Crystal record: MgCd2WO6 (R3)

MgCd2WO6 was derived from MgZn2WO6 (R3) by replacing Zn by Cd.

How was it computed?
Our DFT code relaxed the cell in PBEsol, with our DFT code's soft PAW datasets, plane waves to 420 eV, Gaussian smearing of 0.1 eV. That geometry also served for G0W0@HSE06 (VASP). A copy was also relaxed with the machine-learned potential PET-OMat-S.

Computing times, on virtual CPUs of a shared AMD EPYC server
Method | k-points | One run
PBEsol (our DFT code) | 7×7×7 | 57 s on 1 CPU
r2SCAN (our DFT code) | 7×7×7 | 43 s on 1 CPU
LMBJ (VASP) | 7×7×7 | not given
M06-SX (VASP) | 4×4×4 | not given
HSE06 (our DFT code) | 7×7×7 | 64 s on 6 CPUs
HSE06 (VASP) | 4×4×4 | not given
G0W0@HSE06 (VASP) | 3×3×3 | not given
QSGW (VASP) | 2×2×2 | not given
RPA@r2SCAN (VASP) | n/a | not given
G0W0+BSE (VASP) | 7×7×7 | not given
PET-OMat-S | n/a | under 1 s on 1 CPU
One run is the wall time to compute the 10-atom cell from scratch, at fixed geometry with those k-points, plus any analysis of its bands, orbitals and charges, which differs between methods. The time of a method with +BSE in its name includes its semilocal bands and screening, but not the run whose gap it borrows. The RPA's time for a cell covers about twenty starts of its program, on the primitive cell and several k-meshes, which count as one run.

The G0W0@HSE06 k-mesh misses a band edge, which was reached by a step of 0.13 eV along the PBEsol bands. Spin-orbit coupling is left out of the properties listed below, though the crystal holds W.

Where are the atoms?
The crystal is trigonal (R3). Its primitive cell in extended XYZ format, in Å:
10
Lattice="2.7061 1.5623 4.5616 -2.7061 1.5623 4.5616 0 -3.1247 4.5616" pbc="T T T"
O -1.533 0.255 5.661
O 0.987 1.2 5.661
O 0.546 -1.455 5.661
O -1.032 -1.212 7.89
O -0.534 1.5 7.89
O 1.566 -0.287 7.89
Mg 0 0 0.013
Cd 0 0 10.292
Cd 0 0 3.72
W 0 0 6.859

Mg has 6 O at 2.07 to 2.12 Å; W has 6 O at 1.90 to 1.96 Å.

What does the calculation predict?
Property | Method and value
Band gap (eV) | PBEsol gives 2.52, G0W0@HSE06 gives 4.39
Formation energy (eV/atom) | PBEsol gives −1.894
Volume per atom (Å³) | PBEsol gives 11.57, PET-OMat-S gives 12.17
Bulk modulus (GPa) | PBEsol gives 135, PET-OMat-S gives 124
Harmonic-mean hole mass (m_e) | PBEsol gives 2.48

In PBEsol the gap is nearly direct; the valence edge is mainly O p. QSGW tends to overestimate gaps. The self-consistent QSGW in the program VASP gives a band gap of 4.84 eV. Excitons were added by the Bethe-Salpeter equation (G0W0+BSE, in VASP), on PBEsol bands moved rigidly to the gap of G0W0@HSE06. In tests, such excitons' binding energies lay up to 35% above those of published calculations. The ions are held still. In a polar crystal their screening weakens the real binding, at times severalfold if it is well under 1 eV. The equation's k-mesh and limited bands can put its refractive index 5% off, or 10% near the absorption edge. Too narrow a borrowed gap puts the excitons too low by as much, and an index too high. In G0W0+BSE, the lowest direct exciton's binding energy is 0.43 eV, the lowest bright exciton's energy is 4.06 eV and the mean refractive index at 589 nm is 2.34. The binding energy counts from the smallest direct gap, and that exciton is dark or weak.

What is known of its stability?
At 0 K, PBEsol finds no imaginary vibration at the zone centre. The RPA's numerical error is about 5 meV per atom in a crystal with a clear gap and 15 in one without, or at times three times that, so it doesn't resolve smaller differences. In RPA@r2SCAN (VASP), at the PBEsol geometry and so with some strain energy, this crystal's formation energy from the elements is −2.036 eV/atom.